Computed properties of LuAu4In (Cmmm)

This crystal was modelled from YAu4In (Cmmm) by replacing Y by Lu.

We optimised the atoms and lattice with plane-wave r2SCAN in our DFT code, keeping the symmetry. For comparison we relaxed it with PBEsol (our DFT code).

Computing times, on virtual CPUs of a shared AMD EPYC server
Method | k-points | One run
r2SCAN (our DFT code) | 8×8×7 | 62 s on 1 CPU
PBEsol (our DFT code) | 8×8×7 | 41 s on 1 CPU
r2SCAN+SOC (our DFT code) | 8×8×7 | 66 s on 2 CPUs
HSE06 (our DFT code) | 7×7×6 | 42 s on 6 CPUs
HSE03 (our DFT code) | 7×7×6 | 44 s on 6 CPUs
One run is the wall time to compute the 6-atom cell from scratch, at fixed geometry with those k-points, plus any analysis of its bands, orbitals and charges, which differs between methods.

The plasma energy is the unscreened one, from the bands' slopes on the Fermi surface, which was sampled on a fine grid of its own, and not on the k-mesh. It is not the plasmon's energy, which is shifted by transitions between bands. Among metals that have been measured, Drude fits to optical data mostly come within 10% of such values for simple and noble metals. They are up to about 40% lower for transition metals and their compounds, and lower still for strongly correlated ones. The mean over directions is a root mean square. Spin-orbit coupling can matter with Au: in tests on metals with 5d elements, it lowered the plasma energy by 5% typically and 17% at most. The resistivity is only the part that phonons cause in a perfect, ordered crystal, by the Boltzmann equation with harmonic phonons and no thermal expansion. In tests, half of 74 compounds measured 1.1 to 2 times r2SCAN's value, or 1.2 to 2.1 times PBEsol's, in part from their defects. A quarter measured more, carbides often several times as much, and a few about a third less than was computed. Spin-orbit coupling is left out, and can matter with Au: in tests with Ta, W, Re, Ir and Pt, leaving it out put the resistivity 4 to 36% low. The mean over directions is the inverse of the mean conductivity, and is near a polycrystal's value.

{"space_group": "Cmmm (No. 65)", "abc_angstrom": [5.078, 8.991, 5.056], "angles": [90, 90, 90], "sites": [["Lu", "2a", 0, 0, 0], ["In", "2c", 0, 0.5, 0.5], ["Au", "4i", 0, 0.3333, 0], ["Au", "4j", 0, 0.1668, 0.5]]}

At 0 K, r2SCAN finds no imaginary vibration in a supercell of 48 atoms.

Method | Formation energy (eV/atom) | Volume per atom (Å³) | Resistivity from phonons at 300 K (mean over directions), in μΩ cm | Drude plasma energy (mean over directions), in eV
r2SCAN | −0.564 | 19.24 | 16.6 | 5.39
PBEsol | −0.532 | 18.74 | 15.3 | 5.27

It has no band gap in r2SCAN. It has none in HSE06 or HSE03 either. Local-orbital BLYP in the program SIESTA disagrees on the volume per atom, giving 20.97 Å³.